PdAs2 (Pnnm)

PdAs2 was built from PdSb2 (Pnnm) by replacing Sb by As.

Method
We optimised the atoms and lattice with plane-wave r2SCAN in our DFT code, keeping the symmetry. For comparison we relaxed it with PBEsol (our DFT code).

Computing times, on virtual CPUs of a shared AMD EPYC server
Method | k-points | One run
r2SCAN (our DFT code) | 8×6×10 | 91 s on 1 CPU
PBEsol (our DFT code) | 8×6×10 | 54 s on 1 CPU
r2SCAN+rVV10 (VASP) | 8×6×10 | not given
One run is the wall time to compute the 6-atom cell from scratch, at fixed geometry with those k-points, plus any analysis of its bands, orbitals and charges, which differs between methods.

The plasma energy is the unscreened one, from the bands' slopes on the Fermi surface, which was sampled on a fine grid of its own, and not on the k-mesh. It is not the plasmon's energy, which is shifted by transitions between bands. Among metals that have been measured, Drude fits to optical data mostly come within 10% of such values for simple and noble metals. They are up to about 40% lower for transition metals and their compounds, and lower still for strongly correlated ones. The mean over directions is a root mean square. The resistivity is only the part that phonons cause in a perfect, ordered crystal, by the Boltzmann equation with harmonic phonons and no thermal expansion. In tests, half of 74 compounds measured 1.1 to 2 times r2SCAN's value, or 1.2 to 2.1 times PBEsol's, in part from their defects. A quarter measured more, carbides often several times as much, and a few about a third less than was computed. The mean over directions is the inverse of the mean conductivity, and is near a polycrystal's value.

Structure
data_PdAs2
_symmetry_space_group_name_H-M 'Pnnm'
_symmetry_Int_Tables_number 58
_cell_length_a 4.875
_cell_length_b 6.062
_cell_length_c 3.826
_cell_angle_alpha 90
_cell_angle_beta 90
_cell_angle_gamma 90
loop_
_atom_site_label
_atom_site_fract_x
_atom_site_fract_y
_atom_site_fract_z
Pd1 0 0 0
As1 0.198 0.3787 0

Stability
At 0 K, r2SCAN finds no imaginary vibration in a supercell of 72 atoms.

Properties
Formation energy (eV/atom): r2SCAN gives −0.334, PBEsol gives −0.329
Volume per atom (Å³): r2SCAN gives 18.84, PBEsol gives 18.47
Resistivity from phonons at 300 K (mean over directions), in μΩ cm: r2SCAN gives 17.6, PBEsol gives 19.3
Drude plasma energy (mean over directions), in eV: r2SCAN gives 3.50, PBEsol gives 3.57

It has no band gap in r2SCAN, and the states at the Fermi level are mainly As p and Pd d. VdW-DF2 in the program VASP disagrees on the volume per atom, giving 21.67 Å³.

Experiment
A sample of this composition has been made, with a cell that fits Pa-3 (Saini et al., 1964).